Relaxed structures: LaTe

The outermost plane of La on both faces of a (001) film of LaTe was replaced by Y, Ce or Gd. The film has 6 atoms in its cell. They relaxed, at the in-plane lattice that an earlier step gave it.

A (001) film of LaTe, about 10 Å thick, relaxed in PBE (VASP):
6
Lattice="4.5848 0 0 0 4.5848 0 0 0 19.4842" pbc="T T F"
Te 0 0 6.313
La 2.292 2.292 6.698
La 0 0 9.742
Te 2.292 2.292 9.742
La 2.292 2.292 12.786
Te 0 0 13.171

A (001) film of LaTe, about 10 Å thick, with Y for the outermost La, relaxed in PBE (VASP):
6
Lattice="4.5848 0 0 0 4.5848 0 0 0 19.8539" pbc="T T F"
Te 0 0 6.546
Y 2.292 2.292 7.041
La 0 0 9.927
Te 2.292 2.292 9.927
Y 2.292 2.292 12.813
Te 0 0 13.307

A (001) film of LaTe, about 10 Å thick, with Ce for the outermost La, spin-polarized, relaxed in PBE (VASP):
6
Lattice="4.5848 0 0 0 4.5848 0 0 0 19.8539" pbc="T T F"
Te 0 0 6.538
Ce 2.292 2.292 6.893
La 0 0 9.927
Te 2.292 2.292 9.927
Ce 2.292 2.292 12.961
Te 0 0 13.316
